Computed properties of AgZn5Ga4 (R-3m)

The starting structure is a calculated one from the Alexandria database (agm006115941).

The geometry is from r2SCAN (our DFT code, 500 eV cutoff) under symmetry constraints. Values from PBEsol (our DFT code) and the machine-learned potential SevenNet-l3i5 follow a separate relaxation.

Computing times, on virtual CPUs of a shared Intel Xeon server
Method | k-points | One run
r2SCAN (our DFT code) | 12×12×12 | 3.6 min on 2 CPUs
r2SCAN (VASP) | 12×12×12 | not given
PBEsol (our DFT code) | 12×12×12 | 3.7 min on 1 CPU
r2SCAN+SOC (our DFT code) | 12×12×12 | 2.1 min on 6 CPUs
HSE06 (our DFT code) | 11×11×11 | 3.1 min on 16 CPUs
HSE12s (our DFT code) | 11×11×11 | 1.7 min on 16 CPUs
SevenNet-l3i5 | n/a | under 1 s on 1 CPU
One run is the wall time to compute the 10-atom cell from scratch, at fixed geometry with those k-points, plus any analysis of its bands, orbitals and charges, which differs between methods.

The density of states is a broadened average over interpolated bands, and can be 20% or more from the value at the Fermi level itself.

{"space_group": "R-3m (No. 166, hexagonal axes)", "abc_angstrom": [2.995, 2.995, 61.822], "angles": [90, 90, 120], "sites": [["Zn", "3b", 0, 0, 0.5], ["Zn", "6c", 0, 0, 0.101], ["Zn", "6c", 0, 0, 0.2992], ["Ga", "6c", 0, 0, 0.1994], ["Ga", "6c", 0, 0, 0.4011], ["Ag", "3a", 0, 0, 0]]}

At 0 K, PBEsol finds no imaginary vibration at the zone centre, though SevenNet-l3i5 finds a vibration that is very soft or unstable. In r2SCAN it is unstable against its elements.

Property | Method and value
Formation energy (eV/atom) | r2SCAN gives 0.067, PBEsol gives 0.022, SevenNet-l3i5 gives 0.031
Volume per atom (Å³) | r2SCAN gives 16.00, PBEsol gives 15.76, SevenNet-l3i5 gives 17.04
Bulk modulus (GPa) | PBEsol gives 78
Density of states at E_F (states/eV per atom) | r2SCAN gives 0.27, PBEsol gives 0.28
Shear modulus (GPa) | PBEsol gives 29
Debye temperature from elasticity (K) | PBEsol gives 263
Highest phonon at Γ (cm⁻¹) | PBEsol gives 226, SevenNet-l3i5 gives 168

It has no band gap in r2SCAN. It has none in HSE06 or HSE12s either.